Relaxed structures: KLaS2

In KLaS2, every K atom was replaced by Rb or Cs. Each began in the structure of KLaS2, and the atoms and the lattice relaxed within its symmetry.

RbLaS2 (R-3m), held on the lattice of KLaS2, relaxed in PBEsol (GPAW):
{"group": "R-3m", "cell": {"a": 4.242, "c": 21.659}, "sites": [["La", "3a", 0, 0, 0], ["Rb", "3b", 0, 0, 0.5], ["S", "6c", 0, 0, 0.2653]]}
